Mg3InLa2PtLi (Cm)

Mg3InLa2PtLi was built from Mg4La2PtAg (Amm2) by replacing Ag by Li, then replacing 25% of the Mg by In in an ordered pattern.

The geometry is from r2SCAN (500 eV cutoff) under symmetry constraints. Single-point runs followed with the hybrid HSE06. Values from PBEsol and the machine-learned potential MACE-MPA-0 follow a separate relaxation.

Computing times, on virtual CPUs of a shared AMD EPYC server
Method | k-points | One run
r2SCAN | 6×6×6 | 3.5 min on 4 CPUs
PBEsol | 6×6×6 | 2.6 min on 2 CPUs
HSE06 | 6×6×6 | 2.5 min on 16 CPUs
HSEsol | 6×6×6 | 2.4 min on 16 CPUs
MACE-MPA-0 | n/a | under 1 s on 1 CPU
One run is the wall time to compute the 16-atom cell from scratch, at fixed geometry with those k-points, plus any analysis of its bands, orbitals and charges, which differs between methods.

HSE06 tends to make a metal's bands too wide and its moments too large, so a GGA is often nearer to measurement. The density of states is a broadened average over interpolated bands, and can be 20% or more from the value at the Fermi level itself.

data_Mg3InLa2PtLi
_symmetry_space_group_name_H-M 'Cm'
_symmetry_Int_Tables_number 8
_cell_length_a 9.141
_cell_length_b 16.413
_cell_length_c 5.673
_cell_angle_alpha 90
_cell_angle_beta 113.64
_cell_angle_gamma 90
loop_
_atom_site_label
_atom_site_fract_x
_atom_site_fract_y
_atom_site_fract_z
In1 0.1053 0.349 0.4198
Mg1 0.1071 0.1587 0.4295
Mg2 0.4525 0.1034 0.8156
Mg3 0.4575 0.3984 0.8255
Li1 0.6666 0 0.6712
Li2 0.1666 0 0.6612
La1 0.251 0.2513 0.0036
La2 0.3135 0 0.2331
La3 0.8061 0 0.2447
Pt1 0.3927 0.2511 0.5709

Formation energy (eV/atom): r2SCAN gives −0.466, PBEsol gives −0.405, MACE-MPA-0 gives −0.431
Volume per atom (Å³): r2SCAN gives 24.36, PBEsol gives 23.56, MACE-MPA-0 gives 24.45
Density of states within 0.4 eV of E_F (states/eV per atom): r2SCAN gives 0.60, HSE06 gives 0.51, PBEsol gives 0.65

It has no band gap in r2SCAN. It has none in HSE06 or HSEsol either.